Relaxed structures from a DFT study of interstitial Pd in ZrO2 (P21/c)

They can include metastable forms and reference structures, such as a clean host or a free molecule. Learned potentials proposed many of the starting structures, and made any amorphous part.

A periodic cell (O48PdZr24, charge +1, net moment 1 μB), relaxed in HSE06:
73
Lattice="6.0144 -5.2253 -5.2696 6.0144 5.2253 -5.2696 3.4302 0 10.5104" pbc="T T T"
O 8.496 0.838 -7.076
Zr 10.209 -0.229 -6.75
Zr 7.311 -2.788 -6.366
Zr 7.346 2.384 -6.395
O 9.057 -1.755 -6.05
O 10.941 1.257 -5.359
O 6.259 -1.258 -5.193
O 11.4 -1.268 -5.136
O 6.184 3.939 -5.11
O 8.143 1.753 -4.5
O 8.018 -3.401 -4.354
Zr 9.854 -2.383 -4.154
Zr 9.891 2.787 -4.185
Zr 6.992 0.228 -3.802
Zr 12.097 0.204 -3.737
Zr 6.713 -5.036 -3.58
O 8.707 -0.835 -3.476
O 5.423 1.34 -2.815
O 10.523 1.345 -2.762
O 5.267 -3.855 -2.694
O 5.919 -1.375 -2.589
O 10.98 -1.356 -2.524
O 5.763 3.881 -2.468
O 2.64 0.974 -1.901
O 7.634 -4.388 -1.793
O 7.688 0.866 -1.844
O 12.829 0.863 -1.824
Zr 4.473 -0.196 -1.705
Zr 9.413 -0.216 -1.534
Zr 14.547 -0.223 -1.534
Zr 6.511 -2.835 -1.079
Zr 6.542 2.406 -1.101
O 3.161 -1.815 -0.919
O 8.244 -1.76 -0.837
O 8.242 3.498 -0.797
O 5.002 1.283 -0.172
O 10.082 1.271 -0.143
Pd 2.597 0.011 0.003
O 5.434 -1.271 0.065
O 10.548 -1.272 0.102
O 7.249 -3.478 0.821
O 7.274 1.75 0.805
O 12.389 1.755 0.793
Zr 8.983 -2.398 1.087
Zr 8.993 2.838 1.091
Zr 6.083 0.221 1.492
Zr 11.218 0.215 1.493
O 7.802 -0.863 1.782
O 12.941 -0.87 1.805
O 7.815 4.355 1.821
O 2.533 -0.976 1.891
O 9.672 -3.884 2.522
O 4.471 1.326 2.477
O 9.651 1.354 2.482
O 4.945 -1.343 2.706
O 10.108 -1.346 2.722
O 10.144 3.898 2.752
O 6.802 0.869 3.406
Zr 3.399 -0.223 3.729
Zr 8.534 -0.204 3.696
Zr 5.633 -2.83 4.142
Zr 5.622 2.385 4.137
O 7.368 -1.748 4.407
O 7.341 3.474 4.424
O 4.05 1.261 5.136
O 9.231 1.267 5.095
O 9.184 -3.957 5.162
O 4.552 -1.262 5.364
O 6.376 1.722 6.025
Zr 8.108 -2.395 6.306
Zr 8.073 2.817 6.329
Zr 5.202 0.22 6.771
O 6.98 -0.845 7.024

A periodic cell (O48PdZr24), relaxed in HSE06:
73
Lattice="6.0144 -5.2253 -5.2696 6.0144 5.2253 -5.2696 3.4302 0 10.5104" pbc="T T T"
O 8.575 0.876 -7.101
Zr 10.33 -0.273 -6.895
Zr 7.375 -2.85 -6.383
Zr 7.356 2.4 -6.361
O 9.166 -1.859 -6.193
O 10.99 1.243 -5.42
O 11.537 -1.34 -5.212
O 6.25 3.984 -5.188
O 6.25 -1.286 -5.137
O 8.15 -3.53 -4.526
Pd 9.267 0.295 -4.543
O 7.911 1.983 -4.325
Zr 9.885 -2.422 -4.224
Zr 6.809 0.18 -3.673
Zr 12.094 0.199 -3.747
O 8.477 -1.158 -3.31
O 5.383 -3.891 -2.778
O 5.319 1.338 -2.729
O 10.572 1.429 -2.717
O 5.876 3.855 -2.578
O 5.786 -1.351 -2.484
O 10.977 -1.322 -2.528
O 7.697 -4.323 -1.844
O 2.505 0.817 -1.826
O 7.699 0.836 -1.846
O 12.856 0.866 -1.843
Zr 14.575 -0.217 -1.564
Zr 9.413 -0.256 -1.519
Zr 4.235 -0.227 -1.507
Zr 6.52 -2.835 -1.091
Zr 6.532 2.384 -1.121
O 8.273 3.465 -0.856
O 3.088 -1.767 -0.793
O 8.211 -1.713 -0.748
O 4.957 1.241 -0.117
O 10.086 1.243 -0.121
O 5.396 -1.274 0.145
O 10.555 -1.282 0.106
O 7.274 -3.509 0.799
O 7.293 1.711 0.78
O 12.405 1.729 0.786
Zr 8.986 -2.4 1.107
Zr 8.998 2.818 1.084
Zr 3.819 -2.297 1.153
Zr 0.927 0.239 1.498
Zr 6.092 0.223 1.531
Zr 11.22 0.216 1.516
O 7.799 -0.895 1.837
O 12.968 -0.877 1.756
O 2.689 -0.78 1.814
O 7.807 4.333 1.799
O 9.663 -3.891 2.491
O 9.662 1.333 2.505
O 4.535 1.371 2.508
O 10.135 -1.347 2.739
O 10.131 3.861 2.73
O 4.973 -1.297 2.766
O 6.843 0.88 3.431
Zr 3.405 -0.191 3.743
Zr 8.555 -0.233 3.725
Zr 5.652 2.393 4.149
Zr 5.642 -2.831 4.156
O 7.367 -1.746 4.439
O 7.376 3.474 4.421
O 9.222 -3.95 5.118
O 9.202 1.246 5.128
O 4.078 1.272 5.135
O 4.547 -1.275 5.38
O 6.4 1.735 6.058
Zr 8.108 -2.413 6.342
Zr 8.142 2.822 6.316
Zr 5.222 0.206 6.773
O 6.944 -0.881 7.064

A periodic cell (O48PdZr24, charge +4), relaxed in DD-RSH-CAM:
73
Lattice="6.0144 -5.2253 -5.2696 6.0144 5.2253 -5.2696 3.4302 0 10.5104" pbc="T T T"
O 8.506 0.881 -7.139
Zr 10.216 -0.218 -6.894
Zr 7.332 2.385 -6.403
O 9.081 -1.75 -6.106
O 11.506 -1.222 -5.272
O 10.811 1.22 -5.312
O 6.231 -1.252 -5.216
O 6.195 3.933 -5.179
O 8.068 1.705 -4.484
O 8.084 -3.452 -4.415
Zr 10.081 -2.338 -4.428
Zr 9.711 2.859 -4.129
Zr 6.893 0.231 -3.802
Zr 12.1 0.217 -3.69
O 8.71 -0.939 -3.491
O 5.389 1.239 -2.752
O 5.265 -3.956 -2.735
Pd 8.151 -2.613 -2.657
O 6.334 -1.678 -2.666
O 10.512 1.395 -2.727
O 11.037 -1.27 -2.579
O 5.79 3.829 -2.588
O 7.752 0.866 -1.908
O 12.863 0.922 -1.86
O 7.592 -4.287 -1.824
O 2.493 0.893 -1.774
Zr 14.54 -0.236 -1.569
Zr 4.103 -0.15 -1.495
Zr 9.5 -0.102 -1.539
Zr 6.59 2.365 -1.185
Zr 6.221 -2.889 -0.886
O 8.218 -1.774 -0.9
O 3.013 -1.72 -0.764
O 8.234 3.52 -0.831
O 4.969 1.282 -0.114
O 10.107 1.291 -0.136
O 5.318 -1.284 0.069
O 10.492 -1.269 0.082
O 7.275 1.718 0.719
O 12.412 1.735 0.742
O 7.222 -3.477 0.791
Zr 9.015 -2.464 1.086
Zr 8.97 2.839 1.088
Zr 0.787 0.101 1.495
Zr 6.184 0.149 1.45
Zr 11.207 0.235 1.496
O 7.794 -0.895 1.729
O 12.884 -0.923 1.786
O 7.796 4.342 1.825
O 2.536 -0.866 1.862
O 9.689 -3.886 2.482
O 9.611 1.343 2.475
O 3.956 1.676 2.621
O 10.043 -1.34 2.714
O 4.899 -1.24 2.708
O 10.121 3.882 2.721
O 6.63 0.902 3.298
Zr 8.508 -0.184 3.692
Zr 3.394 -0.232 3.757
Zr 5.648 -2.79 4.143
Zr 10.717 -2.761 4.11
Zr 5.604 2.461 4.179
O 7.336 -1.677 4.439
O 7.32 3.489 4.454
O 9.24 -3.957 5.114
O 9.18 1.262 5.092
O 4.056 1.251 5.171
O 4.538 -1.263 5.373
O 6.381 1.676 6.027
Zr 8.114 -2.462 6.286
Zr 8.069 2.789 6.322
Zr 5.209 0.183 6.773
O 7.089 -0.903 7.168

A periodic cell (O48PdZr24, charge +3, net moment 1 μB), relaxed in DD-RSH-CAM:
73
Lattice="6.0144 -5.2253 -5.2696 6.0144 5.2253 -5.2696 3.4302 0 10.5104" pbc="T T T"
O 8.558 0.89 -7.15
Zr 10.278 -0.21 -6.805
Zr 7.422 2.423 -6.391
Zr 7.404 -2.824 -6.337
O 9.107 -1.725 -6.081
O 10.952 1.287 -5.433
O 6.303 -1.295 -5.215
O 11.415 -1.256 -5.168
O 6.236 3.932 -5.149
O 8.151 -3.506 -4.49
O 8.07 1.743 -4.537
Zr 4.787 -2.481 -4.181
Zr 9.848 -2.37 -4.193
Zr 9.837 2.834 -4.211
Zr 4.734 2.876 -4.141
Zr 6.938 0.205 -3.753
Zr 12.09 0.242 -3.794
O 8.641 -0.871 -3.463
O 5.404 -3.888 -2.773
O 5.354 1.35 -2.775
O 10.514 1.375 -2.815
O 5.775 -1.334 -2.561
O 10.954 -1.303 -2.559
O 5.838 3.887 -2.517
O 7.718 -4.323 -1.873
O 7.681 0.919 -1.883
O 12.821 0.922 -1.878
O 2.507 0.868 -1.843
Zr 9.384 -0.174 -1.586
Zr 4.283 -0.166 -1.543
Zr 14.475 -0.218 -1.518
Zr 6.509 -2.828 -1.14
Zr 6.514 2.418 -1.121
O 3.075 -1.713 -0.876
O 8.207 -1.693 -0.846
O 8.259 3.513 -0.804
O 10.124 1.317 -0.185
O 4.962 1.275 -0.15
O 10.548 -1.234 0.033
O 5.372 -1.248 0.092
O 7.254 -3.479 0.741
O 12.48 1.757 0.707
O 7.267 1.733 0.802
Zr 8.959 -2.382 0.997
Zr 8.938 2.843 1.051
Zr 11.329 0.253 1.42
Zr 0.96 0.205 1.525
Zr 6.057 0.202 1.481
O 2.661 -0.894 1.819
O 7.833 -0.852 1.778
O 12.983 -0.876 1.786
O 7.79 4.362 1.822
O 9.728 1.351 2.43
O 9.557 -3.829 2.547
O 4.571 1.366 2.498
O 10.235 -1.377 2.618
O 4.988 -1.314 2.724
O 10.06 3.906 2.749
Zr 8.834 -0.222 3.465
O 6.896 0.899 3.461
Zr 3.4 -0.185 3.7
Zr 5.605 -2.834 4.088
Zr 5.564 2.518 4.113
O 7.412 -1.655 4.392
O 7.306 3.513 4.476
O 9.238 -3.961 5.142
O 9.107 1.189 5.109
O 4.056 1.318 5.147
Pd 6.926 0.043 5.228
O 4.601 -1.187 5.361
O 6.363 1.712 6.067
O 6.895 -0.845 6.979
Zr 4.943 0.239 6.958

A periodic cell (O48PdZr24, charge +2), relaxed in DD-RSH-CAM:
73
Lattice="6.0144 -5.2253 -5.2696 6.0144 5.2253 -5.2696 3.4302 0 10.5104" pbc="T T T"
O 8.523 0.902 -7.105
Zr 10.187 -0.227 -6.745
Zr 7.288 -2.758 -6.373
Zr 7.321 2.371 -6.393
O 9.031 -1.729 -6.03
O 10.952 1.274 -5.368
O 6.248 -1.275 -5.183
O 11.386 -1.267 -5.13
O 6.156 3.946 -5.098
O 8.169 1.729 -4.519
O 8.087 -3.517 -4.438
Zr 9.88 -2.371 -4.157
Zr 9.913 2.757 -4.178
Zr 7.013 0.225 -3.806
Zr 12.115 0.203 -3.736
Zr 6.66 -5.031 -3.584
O 8.68 -0.9 -3.447
O 5.431 1.333 -2.82
O 10.546 1.327 -2.773
O 5.264 -3.849 -2.698
O 5.923 -1.378 -2.585
O 10.97 -1.358 -2.51
O 5.755 3.89 -2.462
O 7.708 0.888 -1.884
O 12.86 0.9 -1.861
O 7.647 -4.366 -1.85
O 2.621 0.897 -1.773
Zr 4.526 -0.199 -1.698
Zr 9.411 -0.227 -1.533
Zr 14.535 -0.229 -1.533
Zr 6.531 -2.842 -1.077
Zr 6.562 2.402 -1.11
O 3.098 -1.705 -0.839
O 8.228 -1.731 -0.801
O 8.241 3.527 -0.828
O 5.03 1.277 -0.183
O 10.1 1.272 -0.159
Pd 2.587 0.002 -0.004
O 5.421 -1.282 0.07
O 10.531 -1.273 0.118
O 7.28 -3.521 0.781
O 7.3 1.724 0.759
O 12.405 1.725 0.757
Zr 8.981 -2.392 1.089
Zr 8.989 2.836 1.081
Zr 6.096 0.227 1.492
Zr 11.22 0.226 1.493
O 2.552 -0.895 1.762
O 7.771 -0.901 1.818
O 12.92 -0.893 1.846
O 7.8 4.319 1.847
O 9.719 -3.88 2.512
O 4.492 1.327 2.461
O 9.661 1.356 2.469
O 4.899 -1.347 2.716
O 10.084 -1.329 2.733
O 10.124 3.897 2.769
O 6.817 0.906 3.38
Zr 3.4 -0.19 3.723
Zr 8.516 -0.204 3.695
Zr 5.636 -2.835 4.139
Zr 5.626 2.386 4.147
O 7.335 -1.704 4.449
O 7.315 3.501 4.47
O 4.067 1.258 5.114
O 9.246 1.265 5.088
O 9.196 -3.947 5.158
O 4.535 -1.259 5.384
O 6.377 1.693 6.054
Zr 8.086 -2.386 6.306
Zr 8.054 2.821 6.338
Zr 5.201 0.188 6.776
O 6.967 -0.866 7.082

A periodic cell (O48PdZr24, charge +1, net moment 1 μB), relaxed in DD-RSH-CAM:
73
Lattice="6.0144 -5.2253 -5.2696 6.0144 5.2253 -5.2696 3.4302 0 10.5104" pbc="T T T"
O 8.516 0.863 -7.11
Zr 10.203 -0.228 -6.749
Zr 7.314 -2.782 -6.365
Zr 7.357 2.373 -6.402
O 9.042 -1.723 -6.029
O 10.959 1.26 -5.369
O 6.241 -1.261 -5.184
O 11.382 -1.269 -5.124
O 6.171 3.943 -5.095
O 8.159 1.721 -4.522
O 8.029 -3.405 -4.378
Zr 9.888 2.781 -4.187
Zr 9.843 -2.373 -4.148
Zr 6.998 0.227 -3.803
Zr 12.104 0.205 -3.737
Zr 6.722 -5.028 -3.582
O 8.687 -0.86 -3.442
O 5.423 1.33 -2.823
O 10.542 1.342 -2.776
O 5.283 -3.862 -2.705
O 5.903 -1.367 -2.578
O 10.962 -1.351 -2.508
O 5.762 3.892 -2.46
O 7.707 0.904 -1.876
O 12.853 0.893 -1.856
O 2.631 0.977 -1.899
O 7.653 -4.359 -1.824
Zr 4.464 -0.203 -1.702
Zr 9.404 -0.218 -1.533
Zr 14.544 -0.227 -1.53
Zr 6.513 -2.834 -1.08
Zr 6.547 2.4 -1.098
O 3.152 -1.812 -0.896
O 8.22 -1.726 -0.805
O 8.219 3.533 -0.772
O 5.014 1.279 -0.187
O 10.101 1.272 -0.158
Pd 2.595 0.007 0.002
O 5.421 -1.278 0.08
O 10.529 -1.273 0.118
O 7.27 -3.512 0.787
O 7.297 1.717 0.77
O 12.412 1.722 0.762
Zr 8.975 -2.393 1.088
Zr 8.987 2.841 1.094
Zr 6.087 0.225 1.489
Zr 11.226 0.217 1.492
O 7.779 -0.894 1.814
O 12.922 -0.907 1.836
O 2.541 -0.98 1.89
O 7.793 4.321 1.853
O 9.688 -3.882 2.508
O 4.49 1.328 2.462
O 9.669 1.35 2.467
O 4.929 -1.345 2.72
O 10.09 -1.344 2.736
O 10.126 3.896 2.767
O 6.823 0.902 3.375
Zr 3.396 -0.224 3.726
Zr 8.527 -0.207 3.696
Zr 5.642 -2.834 4.141
Zr 5.629 2.382 4.135
O 7.347 -1.715 4.441
O 7.318 3.506 4.459
O 9.196 -3.95 5.147
O 4.069 1.265 5.123
O 9.249 1.268 5.082
O 4.532 -1.267 5.376
O 6.398 1.689 6
Zr 8.105 -2.395 6.308
Zr 8.068 2.822 6.328
Zr 5.205 0.221 6.773
O 6.962 -0.872 7.054

A periodic cell (O48PdZr24), relaxed in DD-RSH-CAM:
73
Lattice="6.0144 -5.2253 -5.2696 6.0144 5.2253 -5.2696 3.4302 0 10.5104" pbc="T T T"
O 8.589 0.906 -7.128
Zr 10.322 -0.272 -6.894
Zr 7.383 -2.852 -6.387
Zr 7.359 2.4 -6.362
O 9.142 -1.82 -6.147
O 11.027 1.235 -5.438
O 11.511 -1.35 -5.193
O 6.228 3.984 -5.174
O 6.23 -1.287 -5.121
Pd 9.269 0.293 -4.551
O 8.164 -3.557 -4.546
O 7.915 1.976 -4.355
Zr 9.876 -2.426 -4.213
Zr 12.106 0.199 -3.751
Zr 6.82 0.185 -3.676
O 8.485 -1.168 -3.291
O 5.396 -3.894 -2.794
O 5.337 1.333 -2.741
O 10.596 1.428 -2.741
O 5.856 3.859 -2.562
O 5.779 -1.344 -2.475
O 10.963 -1.319 -2.514
O 7.716 -4.293 -1.874
O 2.531 0.854 -1.857
O 7.715 0.858 -1.869
O 12.878 0.897 -1.877
Zr 14.566 -0.221 -1.563
Zr 9.407 -0.262 -1.514
Zr 4.232 -0.228 -1.511
Zr 6.532 -2.839 -1.096
Zr 6.53 2.384 -1.116
O 3.07 -1.733 -0.77
O 8.246 3.495 -0.822
O 8.195 -1.686 -0.719
O 4.969 1.241 -0.126
O 10.104 1.246 -0.137
O 10.538 -1.286 0.121
O 5.378 -1.276 0.157
O 7.301 -3.54 0.768
O 7.307 1.681 0.753
O 12.425 1.695 0.753
Zr 8.983 -2.399 1.112
Zr 8.989 2.819 1.086
Zr 3.808 -2.294 1.154
Zr 0.93 0.238 1.497
Zr 6.098 0.222 1.53
Zr 11.226 0.218 1.514
O 12.948 -0.907 1.788
O 2.666 -0.809 1.847
O 7.791 4.303 1.827
O 7.779 -0.927 1.866
O 9.682 -3.896 2.479
O 9.678 1.331 2.488
O 4.551 1.366 2.495
O 10.113 3.865 2.744
O 4.953 -1.296 2.779
O 10.117 -1.345 2.754
O 6.861 0.908 3.4
Zr 3.397 -0.198 3.748
Zr 8.549 -0.235 3.727
Zr 5.66 2.39 4.147
Zr 5.648 -2.836 4.151
O 7.346 -1.715 4.468
O 7.355 3.505 4.453
O 9.242 -3.947 5.102
O 4.096 1.271 5.119
O 9.214 1.25 5.112
O 4.53 -1.281 5.396
O 6.419 1.704 6.027
Zr 8.1 -2.41 6.34
Zr 8.135 2.822 6.318
Zr 5.23 0.208 6.771
O 6.923 -0.915 7.094

A periodic cell (O48PdZr24, charge +3, atomic moments summing to 0.9 μB), relaxed in r2SCAN:
73
Lattice="6.0144 -5.2253 -5.2696 6.0144 5.2253 -5.2696 3.4302 0 10.5104" pbc="T T T"
O 8.475 0.84 -7.051
Zr 10.219 -0.207 -6.835
Zr 7.313 -2.781 -6.366
Zr 7.325 2.4 -6.376
O 9.122 -1.784 -6.115
O 10.786 1.227 -5.271
O 6.268 -1.261 -5.15
O 11.509 -1.208 -5.229
O 6.229 3.955 -5.156
O 8.15 -3.467 -4.398
O 8.031 1.771 -4.41
Zr 10.089 -2.379 -4.349
Zr 9.726 2.862 -4.084
Zr 6.848 0.257 -3.766
Zr 12.075 0.227 -3.67
O 8.672 -0.876 -3.504
O 5.284 -3.888 -2.677
O 5.333 1.333 -2.741
O 10.468 1.379 -2.689
Pd 8.103 -2.57 -2.627
O 10.987 -1.312 -2.563
O 5.816 3.877 -2.552
O 5.917 -1.397 -2.514
O 7.611 -4.293 -1.757
O 7.694 0.866 -1.839
O 12.8 0.869 -1.771
O 2.477 0.854 -1.728
Zr 4.186 -0.189 -1.513
Zr 14.545 -0.207 -1.528
Zr 9.459 -0.11 -1.508
Zr 6.556 2.401 -1.152
Zr 6.191 -2.826 -0.871
O 3.076 -1.781 -0.81
O 8.116 -1.707 -0.841
O 8.249 3.502 -0.836
O 4.959 1.281 -0.139
O 10.053 1.302 -0.092
O 10.487 -1.248 0.085
O 5.31 -1.251 0.167
O 7.204 1.803 0.83
O 12.364 1.788 0.846
O 7.165 -3.425 0.871
Zr 8.974 -2.411 1.119
Zr 8.963 2.855 1.124
Zr 0.801 0.144 1.539
Zr 6.085 0.223 1.544
Zr 11.183 0.237 1.524
O 7.795 -0.835 1.762
O 12.926 -0.843 1.771
O 7.807 4.406 1.814
O 2.577 -0.819 1.855
O 9.628 -3.859 2.531
O 4.406 1.408 2.524
O 9.599 1.362 2.518
O 10.096 -1.341 2.728
O 10.119 3.896 2.745
O 4.935 -1.306 2.77
O 6.739 0.853 3.458
Zr 8.525 -0.191 3.726
Zr 3.423 -0.216 3.78
Zr 5.633 -2.79 4.186
Zr 5.607 2.432 4.171
O 7.382 -1.747 4.434
O 7.347 3.47 4.425
O 9.157 1.274 5.141
O 9.224 -3.946 5.181
O 4.001 1.293 5.165
O 4.546 -1.238 5.394
O 6.32 1.773 6.102
Zr 8.092 -2.409 6.359
Zr 8.066 2.821 6.35
Zr 5.183 0.218 6.806
O 6.985 -0.821 7.085

A periodic cell (O48PdZr24, charge +3, atomic moments summing to 0.9 μB), relaxed in r2SCAN:
73
Lattice="6.0144 -5.2253 -5.2696 6.0144 5.2253 -5.2696 3.4302 0 10.5104" pbc="T T T"
O 8.503 0.89 -7.083
Zr 10.196 -0.211 -6.767
O 9.058 -1.747 -6.08
O 10.935 1.264 -5.366
O 11.418 -1.28 -5.178
O 6.283 -1.234 -5.23
O 6.33 4.021 -5.174
O 8.159 1.794 -4.503
O 8.079 -3.488 -4.415
Zr 9.904 -2.355 -4.153
Zr 9.935 2.757 -4.188
Zr 7.025 0.248 -3.835
Zr 12.115 0.208 -3.759
Zr 6.662 -4.993 -3.571
O 8.719 -0.843 -3.509
O 10.522 1.343 -2.764
O 5.427 1.362 -2.817
O 5.243 -3.82 -2.691
O 5.964 -1.386 -2.647
O 11.024 -1.339 -2.549
O 5.778 3.894 -2.509
O 7.629 -4.396 -1.804
Zr 4.546 -0.212 -1.777
O 7.662 0.833 -1.839
O 2.622 0.907 -1.808
O 12.836 0.859 -1.834
Zr 14.574 -0.18 -1.579
Zr 9.426 -0.212 -1.543
Zr 6.532 -2.82 -1.083
Zr 6.55 2.423 -1.136
O 8.278 -1.775 -0.868
O 3.126 -1.681 -0.892
O 8.261 3.466 -0.922
O 10.062 1.284 -0.152
O 4.82 1.215 -0.134
O 5.453 -1.275 0.027
Pd 2.634 0.043 -0.022
O 10.583 -1.251 0.073
O 7.255 -3.455 0.821
O 7.181 1.792 0.777
O 12.373 1.795 0.778
Zr 8.999 -2.375 1.068
Zr 8.984 2.831 1.056
Zr 6.075 0.203 1.502
Zr 11.219 0.242 1.468
O 2.586 -0.856 1.748
O 7.816 -0.826 1.747
O 12.976 -0.811 1.762
O 7.846 4.384 1.76
O 9.695 -3.86 2.506
O 4.469 1.352 2.5
O 9.622 1.375 2.467
O 4.942 -1.334 2.68
O 10.128 -1.31 2.684
O 10.165 3.905 2.696
O 6.786 0.866 3.427
Zr 3.424 -0.167 3.717
Zr 8.534 -0.177 3.676
Zr 5.637 -2.82 4.12
Zr 10.723 -2.723 4.1
Zr 5.642 2.421 4.135
Zr 10.744 2.396 4.082
O 7.382 -1.745 4.362
O 7.428 3.465 4.402
O 4.071 1.271 5.134
O 9.231 1.306 5.092
O 9.193 -3.924 5.155
O 4.539 -1.247 5.329
O 6.371 1.778 6.1
Zr 8.106 -2.385 6.261
Zr 8.082 2.837 6.317
Zr 5.193 0.2 6.743
O 7.001 -0.813 6.991
